Relaxed structures: ZrO2

In ZrO2, one O atom in 16 (3-fold site) was replaced by H or F. All runs used one cell of 24 atoms, in which the atoms and the lattice relaxed.

H substituting for O (3-fold site) in ZrO2 (P21/c), 1 in 16, spin-polarized, relaxed in PBEsol (VASP):
24
Lattice="-4.2266 -0.0171 -5.1941 5.1497 5.2187 -0.0323 5.1191 -5.1881 -0.0411" pbc="T T T"
O 3.611 1.343 -5.163
O -1.373 1.33 -5.126
O 0.448 -0.862 -4.454
O 5.547 -0.833 -4.458
Zr -2.98 0.229 -4.112
Zr 2.166 0.189 -4.107
Zr 4.377 -2.363 -3.754
Zr 4.335 2.845 -3.719
O 0.994 1.743 -3.477
O 0.904 -3.497 -3.387
O 2.743 -1.281 -2.714
O 2.756 3.941 -2.723
O 3.316 -3.905 -2.564
O 3.329 1.243 -2.53
O 5.127 -1.671 -1.859
O 5.091 3.452 -1.812
Zr 1.709 -2.817 -1.564
Zr 1.722 2.378 -1.539
Zr 9.027 -0.192 -1.161
Zr 3.854 -0.263 -1.104
O 0.48 0.902 -0.816
H 5.592 0.878 -0.802
O 7.433 -1.31 -0.152
O 2.302 -1.317 -0.111

F substituting for O (3-fold site) in ZrO2 (P21/c), 1 in 16, relaxed in PBEsol (VASP):
24
Lattice="-4.2332 -0.0127 -5.1998 5.1811 5.2293 -0.0557 5.1349 -5.1838 -0.043" pbc="T T T"
O 3.65 1.355 -5.185
O -1.377 1.34 -5.133
O 5.578 -0.805 -4.476
O 0.435 -0.854 -4.444
Zr -2.985 0.234 -4.115
Zr 2.202 0.2 -4.095
Zr 4.407 -2.352 -3.776
Zr 4.389 2.847 -3.755
O 1.008 1.762 -3.496
O 0.933 -3.475 -3.404
O 2.828 3.954 -2.753
O 2.758 -1.282 -2.73
O 3.309 -3.914 -2.557
O 3.336 1.249 -2.537
O 5.121 -1.688 -1.863
O 5.154 3.477 -1.845
Zr 1.756 -2.769 -1.581
Zr 1.721 2.396 -1.551
Zr 9.093 -0.184 -1.176
Zr 3.82 -0.278 -1.104
F 5.626 0.883 -0.902
O 0.5 0.892 -0.827
O 7.459 -1.282 -0.17
O 2.271 -1.31 -0.107
